Crystal record: Ru2NiPtSi8 (I4/mmm)

Ru2NiPtSi8 was built from RuNiSi4 (P4/mmm; itself made from NiSi2 by substitution) by replacing 50% of the Ni by Pt in an ordered pattern.

VASP relaxed the cell in PBE, with PBE PAW potentials (Si, Ni, Ru_pv, Pt), a 450 eV cutoff, Gaussian smearing of 0.1 eV. A copy was also relaxed with the machine-learned potential SevenNet-0.

Computing times, on virtual CPUs of a shared server
Method | k-points | One run
PBE (VASP) | 6×6×6 | 3.1 min on 2 CPUs
r2SCAN (VASP) | 6×6×6 | 4.9 min on 6 CPUs
SevenNet-0 | n/a | under 1 s on 1 CPU
One run is the wall time to compute the 12-atom cell from scratch, at fixed geometry with those k-points, plus any analysis of its bands, orbitals and charges, which differs between methods.

The density of states is a broadened average over interpolated bands, and can be 20% or more from the value at the Fermi level itself. The properties listed below are for a state with no moment on Ni.

data_Ru2NiPtSi8
_symmetry_space_group_name_H-M 'I4/mmm'
_symmetry_Int_Tables_number 139
_cell_length_a 5.701
_cell_length_b 5.701
_cell_length_c 11.06
_cell_angle_alpha 90
_cell_angle_beta 90
_cell_angle_gamma 90
loop_
_atom_site_label
_atom_site_fract_x
_atom_site_fract_y
_atom_site_fract_z
Si1 0.2639 0.2639 0.1237
Pt1 0 0 0
Ni1 0 0 0.5
Ru1 0 0.5 0.25

Property | PBE | SevenNet-0
Formation energy (eV/atom) | −0.367 | −0.429
Volume per atom (Å³) | 14.98 | 14.95
Density of states within 0.4 eV of E_F (states/eV per atom) | 0.37 | n/a

It has no band gap in PBE.

At 0 K, SevenNet-0 finds almost no stiffness against one strain.